Computed properties of BaMg4Y (P-6m2)

This crystal was derived from CaMg4Yb (P-6m2; itself made from CaMg2 by substitution) by replacing Yb by Y, then replacing Ca by Ba.

How was it computed?
We optimised the atoms and lattice with plane-wave PBEsol in VASP, keeping the symmetry. We then ran r2SCAN (VASP) on the result. For comparison we relaxed it with the machine-learned potential PET-MAD-S 1.6.

Computing times, on virtual CPUs of a shared server
Method | k-points | One run
PBEsol (VASP) | 6×6×3 | 2.4 min on 1 CPU
r2SCAN (VASP) | 6×6×3 | 9.7 min on 1 CPU
PET-MAD-S 1.6 | n/a | under 1 s on 1 CPU
One run is the wall time to compute the 12-atom cell from scratch, at fixed geometry with those k-points, plus any analysis of its bands, orbitals and charges, which differs between methods.

The density of states is a broadened average over interpolated bands, and can be 20% or more from the value at the Fermi level itself.

Where are the atoms?
The crystal is hexagonal (P-6m2). Its primitive cell in fractional coordinates:
a, b, c = 6.252, 6.252, 10.105 Å; α, β, γ = 90°, 90°, 120°
Mg 0.8371 0.6743 0.5
Mg 0.5022 0.4978 0
Mg 0.9956 0.4978 0
Mg 0.3257 0.1629 0.5
Mg 0.6667 0.3333 0.7489
Mg 0.6667 0.3333 0.2511
Mg 0.5022 0.0044 0
Mg 0.8371 0.1629 0.5
Ba 0.3333 0.6667 0.6982
Ba 0.3333 0.6667 0.3018
Y 0 0 0.1737
Y 0 0 0.8263

What does the calculation predict?
Method | Formation energy (eV/atom) | Volume per atom (Å³) | Bulk modulus (GPa) | Density of states within 0.4 eV of E_F (states/eV per atom)
PBEsol | −0.033 | 28.51 | n/a | 0.94
PET-MAD-S 1.6 | −0.080 | 30.00 | 27 | n/a
r2SCAN | n/a | n/a | n/a | 0.83

It has no band gap in PBEsol.

What is known of its stability?
At 0 K, PET-MAD-S 1.6 finds no imaginary vibration in a supercell of 48 atoms.